Computed properties of ScBiAl2O6 (R3)

ScBiAl2O6 was derived from ScBiFe2O6 (R3; itself made from BiFeO3 by substitution) by replacing Fe by Al.

How was it computed?
PBE: plane-wave DFT (VASP), gave the structure
HSE06: hybrid DFT (our DFT code), at the PBE geometry
MACE-MPA-0: machine-learned potential, relaxed for itself

Computing times, on virtual CPUs of a shared Intel Xeon (Granite Rapids) server
Method | k-points | One run
PBE (VASP) | 7×7×7 | not given
r2SCAN+rVV10 (our DFT code) | 7×7×7 | 64 s on 1 CPU
HSE06 (our DFT code) | 4×4×4 | 1.9 min on 2 CPUs
MACE-MPA-0 | n/a | under 1 s on 1 CPU
One run is the wall time to compute the 10-atom cell from scratch, at fixed geometry with those k-points, plus any analysis of its bands, orbitals and charges, which differs between methods.

Spin-orbit coupling is left out of the properties listed below, though the crystal holds Bi. In PBE, the valence edge lies off the points of symmetry and was only roughly located, which at times puts the hole mass 10% or more off.

Where are the atoms?
data_ScBiAl2O6
_symmetry_space_group_name_H-M 'R3'
_symmetry_Int_Tables_number 146
_cell_length_a 5.273
_cell_length_b 5.273
_cell_length_c 13.368
_cell_angle_alpha 90
_cell_angle_beta 90
_cell_angle_gamma 120
loop_
_atom_site_label
_atom_site_fract_x
_atom_site_fract_y
_atom_site_fract_z
O1 0.3475 0.2357 0.2126
O2 0.0073 0.3985 0.0427
Sc1 0 0 0.9983
Al1 0 0 0.782
Al2 0 0 0.2848
Bi1 0 0 0.5153

Sc has 6 O at 2.17 to 2.18 Å; Al has 6 O at 1.89 to 2.00 Å; Bi has 6 O at 2.35 to 2.45 Å.

What does the calculation predict?
Property | Method and value
Band gap (eV) | PBE gives 3.00, HSE06 gives 4.13
Formation energy (eV/atom) | PBE gives −2.620
Volume per atom (Å³) | PBE gives 10.73, MACE-MPA-0 gives 10.80
Bulk modulus (GPa) | MACE-MPA-0 gives 148
Harmonic-mean electron mass (m_e) | PBE gives 0.639
Harmonic-mean hole mass (m_e) | PBE gives 1.67

In PBE the gap is indirect; the valence edge is mainly O p; the conduction edge is mainly Bi p.

What is known of its stability?
At 0 K, MACE-MPA-0 finds no imaginary vibration in a supercell of 80 atoms.